Crystal record: ZrPdNiGe (F-43m)

This crystal was modelled from ZrPdNiSn (F-43m) by replacing Sn by Ge.

r2SCAN: meta-GGA DFT (our DFT code), gave the structure
HSE06: hybrid DFT (our DFT code), relaxed for itself
PBEsol: plane-wave DFT (our DFT code), relaxed for itself
RPA@r2SCAN: random-phase approximation (VASP), at the r2SCAN geometry

Computing times, on virtual CPUs of a shared AMD EPYC server
Method | k-points | One run
r2SCAN (our DFT code) | 11×11×11 | 32 s on 1 CPU
r2SCAN (VASP) | 11×11×11 | not given
PBEsol (our DFT code) | 11×11×11 | 20 s on 1 CPU
mBEEF (VASP) | 11×11×11 | not given
r2SCAN+rVV10 (our DFT code) | 11×11×11 | 78 s on 1 CPU
HSE06 (our DFT code) | 9×9×9 | 42 s on 4 CPUs
HSEsol (our DFT code) | 9×9×9 | 41 s on 4 CPUs
RPA@r2SCAN (VASP) | n/a | not given
One run is the wall time to compute the 4-atom cell from scratch, at fixed geometry with those k-points, plus any analysis of its bands, orbitals and charges, which differs between methods. The RPA's time for a cell covers about twenty starts of its program, on the primitive cell and several k-meshes, which count as one run.

A machine-learned potential finds that this structure, once disturbed, distorts and gains at least 71 meV per atom. The properties listed below are for a state with no moment on Ni. The RPA's numerical error is about 5 meV per atom in a crystal with a clear gap and 15 in one without, or at times three times that, so it doesn't resolve smaller differences. Its formation energies count from magnetic elements whose own energies can be 0.1 to 0.2 eV per atom off. The Fermi velocity is from interpolated bands, which at times puts it 10 to 20% too low. HSE06 tends to make a metal's bands too wide and its moments too large, so a GGA is often nearer to measurement. The density of states is a broadened average over interpolated bands, and can be 20% or more from the value at the Fermi level itself.

Property | Method and value
Formation energy (eV/atom) | r2SCAN gives −0.523, HSE06 gives −0.664, PBEsol gives −0.569, RPA@r2SCAN gives −0.545
Volume per atom (Å³) | r2SCAN gives 15.32, HSE06 gives 15.24, PBEsol gives 15.06
Density of states at E_F (states/eV per atom) | r2SCAN gives 0.46, HSE06 gives 0.32, PBEsol gives 0.50
Highest phonon at Γ (cm⁻¹) | HSE06 gives 191, PBEsol gives 187
Mean Fermi velocity (10⁵ m/s) | r2SCAN gives 4.3, HSE06 gives 5.7, PBEsol gives 4.0

It has no band gap in r2SCAN, and the states at the Fermi level are mainly Ni d and Zr d. It has none in HSE06 or HSEsol either.

At 0 K, PBEsol finds it unstable against strain, though the hybrid HSEsol in our DFT code finds no imaginary vibration at the zone centre.

Cubic, F-43m (No. 216), with a = 6.258 Å
Ni 4c (1/4, 1/4, 1/4)
Zr 4a (0, 0, 0)
Pd 4d (1/4, 1/4, 3/4)
Ge 4b (0, 0, 1/2)